Relaxed structures: TaNbCN

One point defect at a time was put into TaNbCN: C vacancy; N vacancy; Nb-on-Ta antisite. The perfect cell has 32 atoms. Its lattice was held, and the atoms relaxed.

TaNbCN (P63mc), relaxed in r2SCAN:
{"group": "P6_3mc", "cell": {"a": 3.125, "c": 10.559}, "sites": [["C", "2a", 0, 0, 0.4976], ["N", "2b", "1/3", "2/3", 0.2546], ["Nb", "2b", "1/3", "2/3", 0.6121], ["Ta", "2b", "1/3", "2/3", 0.8857]]}

A neutral C vacancy in TaNbCN (P63mc), 32-atom cell, relaxed in r2SCAN:
{"group": "P3m1", "cell": {"a": 6.249, "c": 10.559}, "sites": [["C", "1a", 0, 0, 0.5023], ["C", "3d", 0.5, 0, 0.5025], ["C", "3d", 0.5002, 0.0003, 0.002], ["N", "1b", "1/3", "2/3", 0.2418], ["N", "1c", "2/3", "1/3", 0.7481], ["N", "3d", 0.1657, 0.3314, 0.746], ["N", "3d", 0.3305, 0.1652, 0.2461], ["Nb", "1b", "1/3", "2/3", 0.8901], ["Nb", "1c", "2/3", "1/3", 0.3881], ["Nb", "3d", 0.1676, 0.3351, 0.3878], ["Nb", "3d", 0.3218, 0.1609, 0.8867], ["Ta", "1b", "1/3", "2/3", 0.6143], ["Ta", "1c", "2/3", "1/3", 0.1125], ["Ta", "3d", 0.1626, 0.3252, 0.115], ["Ta", "3d", 0.3348, 0.1674, 0.6142]]}

A neutral C vacancy in TaNbCN (P63mc), 32-atom cell, relaxed in PBEsol:
{"group": "P3m1", "cell": {"a": 6.203, "c": 10.534}, "sites": [["C", "1a", 0, 0, 0.5015], ["C", "3d", 0, 0.5, 0.502], ["C", "3d", 0.0001, 0.5001, 0.0016], ["N", "1b", "1/3", "2/3", 0.2412], ["N", "1c", "2/3", "1/3", 0.7515], ["N", "3d", 0.1651, 0.3303, 0.7471], ["N", "3d", 0.3299, 0.1649, 0.2464], ["Nb", "1b", "1/3", "2/3", 0.8891], ["Nb", "1c", "2/3", "1/3", 0.3881], ["Nb", "3d", 0.167, 0.3341, 0.3875], ["Nb", "3d", 0.3299, 0.1649, 0.8852], ["Ta", "1b", "1/3", "2/3", 0.6144], ["Ta", "1c", "2/3", "1/3", 0.1133], ["Ta", "3d", 0.165, 0.33, 0.1158], ["Ta", "3d", 0.3334, 0.1667, 0.6142]]}

A neutral N vacancy in TaNbCN (P63mc), 32-atom cell, relaxed in r2SCAN:
{"group": "P3m1", "cell": {"a": 6.249, "c": 10.559}, "sites": [["C", "1a", 0, 0, 0.0007], ["C", "1a", 0, 0, 0.504], ["C", "3d", 0.0025, 0.5012, 0.4999], ["C", "3d", 0.0027, 0.5013, 0.0051], ["N", "1c", "2/3", "1/3", 0.7462], ["N", "3d", 0.1669, 0.3339, 0.7453], ["N", "3d", 0.3306, 0.1653, 0.2457], ["Nb", "1b", "1/3", "2/3", 0.8872], ["Nb", "1c", "2/3", "1/3", 0.3886], ["Nb", "3d", 0.1612, 0.3224, 0.3884], ["Nb", "3d", 0.3396, 0.1698, 0.8873], ["Ta", "1b", "1/3", "2/3", 0.6135], ["Ta", "1c", "2/3", "1/3", 0.1141], ["Ta", "3d", 0.1624, 0.3248, 0.113], ["Ta", "3d", 0.3368, 0.1684, 0.615]]}

A neutral N vacancy in TaNbCN (P63mc), 32-atom cell, relaxed in PBEsol:
{"group": "P3m1", "cell": {"a": 6.203, "c": 10.534}, "sites": [["C", "1c", "2/3", "1/3", 0.0006], ["C", "1c", "2/3", "1/3", 0.5034], ["C", "3d", 0.1656, 0.3312, 0.0042], ["C", "3d", 0.1656, 0.3313, 0.4994], ["N", "1b", "1/3", "2/3", 0.7472], ["N", "3d", 0.333, 0.1665, 0.7462], ["N", "3d", 0.5013, 0.0025, 0.2465], ["Nb", "1a", 0, 0, 0.8868], ["Nb", "1b", "1/3", "2/3", 0.3877], ["Nb", "3d", 0.0049, 0.5025, 0.8868], ["Nb", "3d", 0.3441, 0.1721, 0.3882], ["Ta", "1a", 0, 0, 0.6138], ["Ta", "1b", "1/3", "2/3", 0.1146], ["Ta", "3d", 0.0033, 0.5017, 0.6154], ["Ta", "3d", 0.3414, 0.1707, 0.1132]]}

A neutral Nb-on-Ta antisite in TaNbCN (P63mc), 32-atom cell, relaxed in r2SCAN:
{"group": "P3m1", "cell": {"a": 6.249, "c": 10.559}, "sites": [["C", "1b", "1/3", "2/3", 0.0025], ["C", "1b", "1/3", "2/3", 0.5035], ["C", "3d", 0.333, 0.1665, 0.502], ["C", "3d", 0.336, 0.168, 0.0016], ["N", "1a", 0, 0, 0.7453], ["N", "1c", "2/3", "1/3", 0.2453], ["N", "3d", 0.1689, 0.3377, 0.2468], ["N", "3d", 0.5, 0.0001, 0.7455], ["Nb", "1a", 0, 0, 0.1135], ["Nb", "1a", 0, 0, 0.3863], ["Nb", "1c", "2/3", "1/3", 0.8865], ["Nb", "3d", 0.0022, 0.5011, 0.3878], ["Nb", "3d", 0.1666, 0.3331, 0.8881], ["Ta", "1c", "2/3", "1/3", 0.614], ["Ta", "3d", 0.0006, 0.5003, 0.1148], ["Ta", "3d", 0.1664, 0.3328, 0.6144]]}

A neutral Nb-on-Ta antisite in TaNbCN (P63mc), 32-atom cell, relaxed in PBEsol:
{"group": "P3m1", "cell": {"a": 6.203, "c": 10.534}, "sites": [["C", "1b", "1/3", "2/3", 0.0019], ["C", "1b", "1/3", "2/3", 0.5025], ["C", "3d", 0.3329, 0.1665, 0.5014], ["C", "3d", 0.3352, 0.1676, 0.0012], ["N", "1a", 0, 0, 0.7464], ["N", "1c", "2/3", "1/3", 0.2463], ["N", "3d", 0.1684, 0.3369, 0.2475], ["N", "3d", 0.5, 0.0001, 0.7464], ["Nb", "1a", 0, 0, 0.1143], ["Nb", "1a", 0, 0, 0.3856], ["Nb", "1c", "2/3", "1/3", 0.886], ["Nb", "3d", 0.0014, 0.5007, 0.387], ["Nb", "3d", 0.1666, 0.3332, 0.8872], ["Ta", "1c", "2/3", "1/3", 0.6146], ["Ta", "3d", 0.0004, 0.5002, 0.1153], ["Ta", "3d", 0.1664, 0.3328, 0.615]]}
